Relaxed structures: As2Te3

The amount of Cl in a sheet of As2Te3 was varied, by putting it in place of one Te atom (3-fold site) in cells of 35, 20 and 10 atoms. In each cell the atoms and the in-plane lattice relaxed.

A sheet of As2Te3, relaxed in r2SCAN:
5
Lattice="4.0491 0 0 -2.0246 3.5066 0 0 0 19.9925" pbc="T T F"
Te 0 2.338 6.546
As 2.025 1.169 8.135
Te 0 0 9.996
As 0 2.338 11.857
Te 2.025 1.169 13.446

A sheet of As2Te3, relaxed in PBEsol:
5
Lattice="3.9991 0 0 -1.9995 3.4633 0 0 0 19.9925" pbc="T T F"
Te 0 2.309 6.569
As 2 1.154 8.162
Te 0 0 9.996
As 0 2.309 11.83
Te 2 1.154 13.424

A sheet of As2Te3, relaxed in r2SCAN+D3(BJ):
5
Lattice="4.0232 0 0 -2.0116 3.4842 0 0 0 19.9925" pbc="T T F"
Te 0 2.323 6.549
As 2.012 1.161 8.143
Te 0 0 9.996
As 0 2.323 11.85
Te 2.012 1.161 13.444

A sheet of As2Te3, relaxed in HSE06:
5
Lattice="4.017 0 0 -2.0085 3.4789 0 0 0 19.9925" pbc="T T F"
Te 0 2.319 6.571
As 2.009 1.16 8.15
Te 0 0 9.996
As 0 2.319 11.842
Te 2.009 1.16 13.421

A sheet of As2Te3, relaxed in HISS:
5
Lattice="4.0074 0 0 -2.0037 3.4705 0 0 0 19.9925" pbc="T T F"
Te 0 2.314 6.584
As 2.004 1.157 8.147
Te 0 0 9.996
As 0 2.314 11.846
Te 2.004 1.157 13.408

Cl substituting for Te (3-fold site) in a sheet of As2Te3, 4.76% Cl, relaxed in r2SCAN:
35
Lattice="-2.0411 10.6057 0 -8.1642 -7.0704 0 0 0 19.9925" pbc="T T F"
Te -2.041 5.892 6.404
Te -8.159 -4.697 6.491
Te -6.061 -1.248 6.505
Te -2.012 -1.09 6.505
Te -4.174 2.338 6.505
Te -8.182 2.353 6.491
Te -6.111 5.879 6.491
As -8.127 -2.454 7.863
As -4.184 4.73 7.863
As -1.976 8.329 7.863
As -4.245 -2.307 8.174
As -2.003 1.013 8.174
As -5.999 1.295 8.174
As -8.164 4.714 8.246
Te -6.102 -3.541 9.908
Te -4.082 0 9.892
Te -0.005 0.022 9.908
Te -6.139 3.52 9.908
Te -8.202 0.024 10.22
Te -2.001 3.556 10.22
Te -4.084 7.026 10.22
As -8.316 -4.611 11.833
As -8.177 2.174 11.833
As -5.958 5.972 11.833
As -2.041 5.892 11.938
As -2.033 -1.281 12.013
As -6.216 -1.134 12.013
As -3.998 2.415 12.013
Cl -8.164 4.714 13.342
Te -8.107 -2.375 13.508
Te -3.977 -2.399 13.501
Te -6.212 1.109 13.501
Te -2.057 1.29 13.501
Te -4.126 4.673 13.508
Te -2.054 8.307 13.508

Cl substituting for Te (3-fold site) in a sheet of As2Te3, 4.76% Cl, relaxed in PBEsol:
35
Lattice="-2.0136 10.4631 0 -8.0545 -6.9754 0 0 0 19.9925" pbc="T T F"
Te -8.048 -4.653 6.581
Te -6.002 -1.162 6.597
Te -2.034 -1.13 6.597
Te -8.055 2.332 6.581
Te -4.046 2.291 6.597
Te -6.047 5.808 6.581
Te -2.014 5.813 6.571
As -8.037 -2.404 8.04
As -4.104 4.674 8.04
As -1.954 8.192 8.04
As -4.06 -2.273 8.223
As -2.042 1.108 8.223
As -5.979 1.165 8.223
As -8.054 4.65 8.224
Te -6.04 -3.471 9.985
Te -4.027 0 9.968
Te -0.015 -0.007 9.985
Te -6.027 3.478 9.985
Te -8.066 0.023 10.083
Te -1.988 3.486 10.083
Te -4.041 6.954 10.083
As -8.173 -4.618 11.71
As -8.023 2.206 11.71
As -5.953 5.899 11.71
As -6.076 -1.174 11.943
As -1.986 -1.187 11.943
As -4.02 2.361 11.943
As -2.014 5.813 11.912
Cl -8.054 4.65 13.146
Te -3.997 -2.356 13.424
Te -8.048 -2.335 13.427
Te -6.083 1.152 13.424
Te -2.002 1.204 13.424
Te -4.039 4.65 13.427
Te -2.009 8.148 13.427

Cl substituting for Te (3-fold site) in a sheet of As2Te3, 4.76% Cl, relaxed in r2SCAN+D3(BJ):
35
Lattice="-2.0242 10.5179 0 -8.0967 -7.0119 0 0 0 19.9925" pbc="T T F"
Te -8.092 -4.661 6.512
Te -6.022 -1.214 6.529
Te -2.01 -1.102 6.529
Te -8.111 2.335 6.512
Te -4.113 2.316 6.529
Te -6.063 5.832 6.512
Te -2.024 5.843 6.452
As -8.073 -2.44 7.927
As -4.15 4.705 7.927
As -1.947 8.253 7.927
As -4.184 -2.28 8.182
As -2.006 1.022 8.182
As -5.955 1.258 8.182
As -8.097 4.675 8.256
Te -6.063 -3.505 9.934
Te -4.048 0 9.915
Te -0.006 0.008 9.934
Te -6.076 3.497 9.934
Te -8.122 0.03 10.169
Te -1.985 3.512 10.169
Te -4.062 6.975 10.169
As -8.229 -4.577 11.789
As -8.116 2.174 11.789
As -5.922 5.908 11.789
As -2.024 5.843 11.902
As -2.029 -1.246 11.998
As -6.137 -1.125 11.998
As -3.978 2.372 11.998
Cl -8.097 4.675 13.318
Te -8.052 -2.353 13.481
Te -3.965 -2.378 13.489
Te -6.15 1.117 13.489
Te -2.031 1.262 13.489
Te -4.084 4.643 13.481
Te -2.033 8.228 13.481

Cl substituting for Te (3-fold site) in a sheet of As2Te3, 8.33% Cl, spin-polarized, relaxed in r2SCAN:
20
Lattice="8.1265 0 0 -4.0633 7.0378 0 0 0 19.9925" pbc="T T F"
Te 2.032 5.865 6.392
Te 0.028 2.33 6.456
Te 4.035 2.33 6.456
Te -2.032 5.897 6.456
As 6.095 1.21 7.783
As -0.032 4.673 7.783
As 4.095 4.673 7.783
As 2.032 1.173 8.636
Te 0.004 0.002 10.061
Te 4.059 0.002 10.061
Te 2.032 3.514 10.061
Te -2.032 3.519 10.261
As -0.043 2.371 11.823
As 4.107 2.371 11.823
As -2.032 5.815 11.823
As 2.032 5.865 12.302
Cl 2.032 1.173 13.311
Te 6.095 1.221 13.551
Te -0.041 4.668 13.551
Te 4.105 4.668 13.551

Cl substituting for Te (3-fold site) in a sheet of As2Te3, 8.33% Cl, spin-polarized, relaxed in PBEsol:
20
Lattice="7.9874 0 0 -3.9937 6.9173 0 0 0 19.9925" pbc="T T F"
Te 0.075 2.262 6.562
Te 3.918 2.262 6.562
Te 1.997 5.764 6.557
Te -1.997 5.851 6.562
As 5.991 1.129 8.077
As 0.02 4.623 8.077
As 3.973 4.623 8.077
As 1.997 1.153 8.328
Te 1.997 3.492 10.005
Te 0.029 6.9 10.005
Te 3.965 6.9 10.005
Te -1.997 3.459 10.162
As -0.043 2.331 11.796
As 4.037 2.331 11.796
As -1.997 5.714 11.796
As 1.997 5.764 11.963
Cl 1.997 1.153 13.266
Te 5.991 1.211 13.442
Te -0.05 4.583 13.442
Te 4.044 4.583 13.442

Cl substituting for Te (3-fold site) in a sheet of As2Te3, 8.33% Cl, spin-polarized, relaxed in r2SCAN+D3(BJ):
20
Lattice="8.0379 0 0 -4.0189 6.961 0 0 0 19.9925" pbc="T T F"
Te 0.046 2.294 6.527
Te 3.973 2.294 6.527
Te 2.009 5.801 6.482
Te -2.009 5.854 6.527
As 6.028 1.16 7.967
As 0.001 4.641 7.967
As 4.018 4.641 7.967
As 2.009 1.16 8.451
Te 2.009 3.498 10.015
Te 0.015 6.952 10.015
Te 4.004 6.952 10.015
Te -2.009 3.481 10.18
As -0.043 2.345 11.79
As 4.062 2.345 11.79
As -2.009 5.752 11.79
As 2.009 5.801 12.125
Cl 2.009 1.16 13.324
Te 6.028 1.214 13.488
Te -0.047 4.614 13.488
Te 4.066 4.614 13.488

Cl substituting for Te (3-fold site) in a sheet of As2Te3, 16.7% Cl, spin-polarized, relaxed in r2SCAN (doubtful):
10
Lattice="-6.4142 3.7032 0 -1.9779 -3.4258 0 0 0 19.9925" pbc="T T F"
Te -2.007 -1.125 6.528
Te -4.319 2.494 6.655
As -1.842 1.064 8.081
As -6.231 1.313 8.213
Te -0.115 0.066 10.028
Te -4.269 0.181 10.123
As -4.269 2.465 11.745
As -2.312 -0.949 11.906
Cl -6.09 1.232 13.288
Te -2.355 1.36 13.396

Cl substituting for Te (3-fold site) in a sheet of As2Te3, 16.7% Cl, spin-polarized, relaxed in PBEsol:
10
Lattice="-6.2613 3.615 0 -1.9618 -3.3979 0 0 0 19.9925" pbc="T T F"
Te -1.916 -1.159 6.594
Te -4.224 2.439 6.694
As -1.916 1.106 8.065
As -6.162 1.292 8.301
Te -0.084 0.049 10.032
Te -4.14 0.125 10.108
As -4.184 2.416 11.696
As -2.209 -0.99 11.896
Cl -5.997 1.197 13.197
Te -2.248 1.298 13.379

Cl substituting for Te (3-fold site) in a sheet of As2Te3, 16.7% Cl, spin-polarized, relaxed in r2SCAN+D3(BJ):
10
Lattice="-6.3146 3.6457 0 -1.9676 -3.4079 0 0 0 19.9925" pbc="T T F"
Te -1.994 -1.121 6.531
Te -4.245 2.451 6.653
As -1.868 1.078 8.066
As -6.163 1.286 8.242
Te -0.089 0.051 10.021
Te -4.208 0.157 10.117
As -4.212 2.432 11.732
As -2.257 -0.969 11.908
Cl -6.012 1.199 13.293
Te -2.287 1.321 13.399
